ZrSi2C2Sn (Imm2)

This crystal was modelled from GeSi2C2Sn (Imm2; itself made from SiC by substitution) by replacing Ge by Zr.

Our DFT code relaxed the cell in PBEsol, with our DFT code's soft PAW datasets, plane waves to 420 eV, Gaussian smearing of 0.1 eV. A copy was also relaxed with the machine-learned potential MACE-MPA-0.

Computing times, on virtual CPUs of a shared Intel Xeon (Granite Rapids) server
Method | k-points | One run
PBEsol (our DFT code) | 12×12×12 | 3.3 min on 1 CPU
r2SCAN (VASP) | 12×12×12 | not given
MACE-MPA-0 | n/a | under 1 s on 1 CPU
One run is the wall time to compute the 6-atom cell from scratch, at fixed geometry with those k-points, plus any analysis of its bands, orbitals and charges, which differs between methods.

The cell's proportions changed by 39% as it relaxed. A machine-learned potential finds that this structure, once disturbed, distorts and gains at least 102 meV per atom. The density of states is a broadened average over interpolated bands, and can be 20% or more from the value at the Fermi level itself. The formation energy's elemental references include diamond-cubic C.

Property | PBEsol | MACE-MPA-0
Formation energy (eV/atom) | 0.141 | 0.102
Volume per atom (Å³) | 15.44 | 15.70
Density of states at E_F (states/eV per atom) | 0.46 | n/a

It has no band gap in PBEsol.

At 0 K, MACE-MPA-0 finds it unstable against strain. In PBEsol it is unstable against its elements.

The crystal is orthorhombic (Imm2). Its primitive cell in POSCAR format:
ZrSi2C2Sn
1.0
0 -3.0576 0
-3.1371 0 0
1.5686 -1.5288 -9.6559
C Si Zr Sn
2 2 1 1
Direct
0.034 0.966 0.9319
0.6447 0.3553 0.7107
0.2019 0.2981 0.5961
0.5881 0.9119 0.8239
0.3235 0.6765 0.3529
0.9577 0.5423 0.0845